Relaxed structures: Hf2ZrSSe5

Biaxial strain was applied to Hf2ZrSSe5 in the (001) plane. Positive strain is tensile. Indices refer to the conventional cell of the ordered crystal (Cm). On the hexagonal axes of the simpler crystal in which Hf and Zr aren't told apart, (001) is of the type {0001}. The atoms and the rest of the lattice relaxed, so that the only stress is the imposed one.

Hf2ZrSSe5 (Cm), -2% biaxial strain in the (001) plane, relaxed in HSE06+D3 (VASP):
{"group": "Cm", "cell": {"a": 6.327, "b": 10.952, "c": 6.337, "beta": 90.07}, "sites": [["Hf", "4b", 0.335, 0.3349, 0.9964], ["S", "2a", 0.4964, 0.5, 0.7732], ["Se", "2a", 0.1672, 0.5, 0.2501], ["Se", "4b", 0.0012, 0.3319, 0.7444], ["Se", "4b", 0.1666, 0.1687, 0.2498], ["Zr", "2a", 0.3308, 0, 0.9957]]}

Hf2ZrSSe5 (Cm), -2% biaxial strain in the (001) plane, relaxed in rVV10 (our DFT code):
{"group": "Cm", "cell": {"a": 6.421, "b": 11.116, "c": 6.222, "beta": 90.09}, "sites": [["Hf", "4b", 0.3354, 0.335, 0.9958], ["S", "2a", 0.4966, 0.5, 0.7651], ["Se", "2a", 0.1669, 0.5, 0.2598], ["Se", "4b", 0.0007, 0.3321, 0.7347], ["Se", "4b", 0.1666, 0.1684, 0.2594], ["Zr", "2a", 0.331, 0, 0.9952]]}

Hf2ZrSSe5 (Cm), -2% biaxial strain in the (001) plane, relaxed in r2SCAN+D3(BJ) (our DFT code):
{"group": "Cm", "cell": {"a": 6.353, "b": 10.999, "c": 6.217, "beta": 90.08}, "sites": [["Hf", "4b", 0.1649, 0.1651, 0.0037], ["S", "2a", 0.0037, 0, 0.2319], ["Se", "2a", 0.3327, 0, 0.7449], ["Se", "4b", 0.3334, 0.3314, 0.7453], ["Se", "4b", 0.4989, 0.1681, 0.2603], ["Zr", "2a", 0.1692, 0.5, 0.0044]]}

Hf2ZrSSe5 (Cm), -1% biaxial strain in the (001) plane, relaxed in HSE06+D3 (VASP):
{"group": "Cm", "cell": {"a": 6.391, "b": 11.064, "c": 6.311, "beta": 90.07}, "sites": [["Hf", "4b", 0.1649, 0.165, 0.0036], ["S", "2a", 0.0037, 0, 0.2253], ["Se", "2a", 0.3329, 0, 0.7513], ["Se", "4b", 0.3333, 0.3312, 0.7517], ["Se", "4b", 0.4988, 0.1681, 0.2541], ["Zr", "2a", 0.1695, 0.5, 0.0045]]}

Hf2ZrSSe5 (Cm), -1% biaxial strain in the (001) plane, relaxed in rVV10 (our DFT code):
{"group": "Cm", "cell": {"a": 6.486, "b": 11.23, "c": 6.191, "beta": 90.09}, "sites": [["Hf", "4b", 0.3355, 0.3351, 0.9958], ["S", "2a", 0.4966, 0.5, 0.7666], ["Se", "2a", 0.1667, 0.5, 0.2586], ["Se", "4b", 0.0008, 0.3321, 0.736], ["Se", "4b", 0.1668, 0.1686, 0.2581], ["Zr", "2a", 0.3306, 0, 0.995]]}

Hf2ZrSSe5 (Cm), -1% biaxial strain in the (001) plane, relaxed in r2SCAN+D3(BJ) (our DFT code):
{"group": "Cm", "cell": {"a": 6.418, "b": 11.111, "c": 6.191, "beta": 90.08}, "sites": [["Hf", "4b", 0.3351, 0.335, 0.9962], ["S", "2a", 0.4963, 0.5, 0.7697], ["Se", "2a", 0.1672, 0.5, 0.2536], ["Se", "4b", 0.0012, 0.3319, 0.7412], ["Se", "4b", 0.1667, 0.1687, 0.2532], ["Zr", "2a", 0.3305, 0, 0.9954]]}

Hf2ZrSSe5 (Cm), +1% biaxial strain in the (001) plane, relaxed in HSE06+D3 (VASP):
{"group": "Cm", "cell": {"a": 6.521, "b": 11.287, "c": 6.271, "beta": 90.09}, "sites": [["Hf", "4b", 0.1647, 0.1647, 0.0037], ["S", "2a", 0.0038, 0, 0.2214], ["Se", "2a", 0.3332, 0, 0.7549], ["Se", "4b", 0.3331, 0.331, 0.7553], ["Se", "4b", 0.4987, 0.1682, 0.2504], ["Zr", "2a", 0.17, 0.5, 0.0048]]}

Hf2ZrSSe5 (Cm), +1% biaxial strain in the (001) plane, relaxed in rVV10 (our DFT code):
{"group": "Cm", "cell": {"a": 6.617, "b": 11.457, "c": 6.126, "beta": 90.09}, "sites": [["Hf", "4b", 0.1644, 0.1646, 0.0042], ["S", "2a", 0.0036, 0, 0.2306], ["Se", "2a", 0.3336, 0, 0.744], ["Se", "4b", 0.333, 0.3312, 0.7446], ["Se", "4b", 0.499, 0.168, 0.2612], ["Zr", "2a", 0.17, 0.5, 0.0055]]}

Hf2ZrSSe5 (Cm), +1% biaxial strain in the (001) plane, relaxed in r2SCAN+D3(BJ) (our DFT code):
{"group": "Cm", "cell": {"a": 6.548, "b": 11.336, "c": 6.136, "beta": 90.09}, "sites": [["Hf", "4b", 0.3353, 0.3353, 0.9962], ["S", "2a", 0.4961, 0.5, 0.773], ["Se", "2a", 0.1669, 0.5, 0.2506], ["Se", "4b", 0.0012, 0.3318, 0.7444], ["Se", "4b", 0.1669, 0.1689, 0.2501], ["Zr", "2a", 0.3301, 0, 0.995]]}

Hf2ZrSSe5 (Cm), +2% biaxial strain in the (001) plane, relaxed in HSE06+D3 (VASP):
{"group": "Cm", "cell": {"a": 6.585, "b": 11.399, "c": 6.245, "beta": 90.09}, "sites": [["Hf", "4b", 0.3355, 0.3354, 0.9963], ["S", "2a", 0.4961, 0.5, 0.7803], ["Se", "2a", 0.1666, 0.5, 0.2434], ["Se", "4b", 0.0013, 0.3318, 0.7513], ["Se", "4b", 0.167, 0.1691, 0.243], ["Zr", "2a", 0.3298, 0, 0.9951]]}

Hf2ZrSSe5 (Cm), +2% biaxial strain in the (001) plane, relaxed in rVV10 (our DFT code):
{"group": "Cm", "cell": {"a": 6.683, "b": 11.57, "c": 6.091, "beta": 90.09}, "sites": [["Hf", "4b", 0.3357, 0.3356, 0.9958], ["S", "2a", 0.4964, 0.5, 0.7709], ["Se", "2a", 0.1662, 0.5, 0.2547], ["Se", "4b", 0.001, 0.332, 0.7403], ["Se", "4b", 0.1671, 0.1689, 0.2541], ["Zr", "2a", 0.3296, 0, 0.9942]]}

Hf2ZrSSe5 (Cm), +2% biaxial strain in the (001) plane, relaxed in r2SCAN+D3(BJ) (our DFT code):
{"group": "Cm", "cell": {"a": 6.612, "b": 11.448, "c": 6.107, "beta": 90.09}, "sites": [["Hf", "4b", 0.3354, 0.3354, 0.9962], ["S", "2a", 0.4961, 0.5, 0.7746], ["Se", "2a", 0.1668, 0.5, 0.2492], ["Se", "4b", 0.0013, 0.3318, 0.746], ["Se", "4b", 0.1669, 0.169, 0.2486], ["Zr", "2a", 0.3298, 0, 0.9948]]}

Hf2ZrSSe5 (Cm), +2% biaxial strain in the (001) plane, other dimensions held, relaxed in HSE06+D3 (VASP):
{"group": "Cm", "cell": {"a": 6.585, "b": 11.399, "c": 6.295, "beta": 90.06}, "sites": [["Hf", "4b", 0.1646, 0.1646, 0.0037], ["S", "2a", 0.0038, 0, 0.218], ["Se", "2a", 0.3335, 0, 0.7583], ["Se", "4b", 0.3331, 0.3309, 0.7588], ["Se", "4b", 0.4985, 0.1682, 0.2469], ["Zr", "2a", 0.1702, 0.5, 0.0049]]}

Hf2ZrSSe5 (Cm), +2% biaxial strain in the (001) plane, other dimensions held, relaxed in rVV10 (our DFT code):
{"group": "Cm", "cell": {"a": 6.683, "b": 11.57, "c": 6.159, "beta": 90.09}, "sites": [["Hf", "4b", 0.1643, 0.1644, 0.0042], ["S", "2a", 0.0036, 0, 0.2266], ["Se", "2a", 0.3339, 0, 0.7477], ["Se", "4b", 0.3329, 0.3311, 0.7483], ["Se", "4b", 0.499, 0.168, 0.2575], ["Zr", "2a", 0.1703, 0.5, 0.0057]]}

Hf2ZrSSe5 (Cm), +2% biaxial strain in the (001) plane, other dimensions held, relaxed in r2SCAN+D3(BJ) (our DFT code):
{"group": "Cm", "cell": {"a": 6.612, "b": 11.448, "c": 6.162, "beta": 90.05}, "sites": [["Hf", "4b", 0.3355, 0.3354, 0.9962], ["S", "2a", 0.4962, 0.5, 0.7766], ["Se", "2a", 0.1666, 0.5, 0.2472], ["Se", "4b", 0.0014, 0.3318, 0.7478], ["Se", "4b", 0.1668, 0.169, 0.2467], ["Zr", "2a", 0.3299, 0, 0.9949]]}
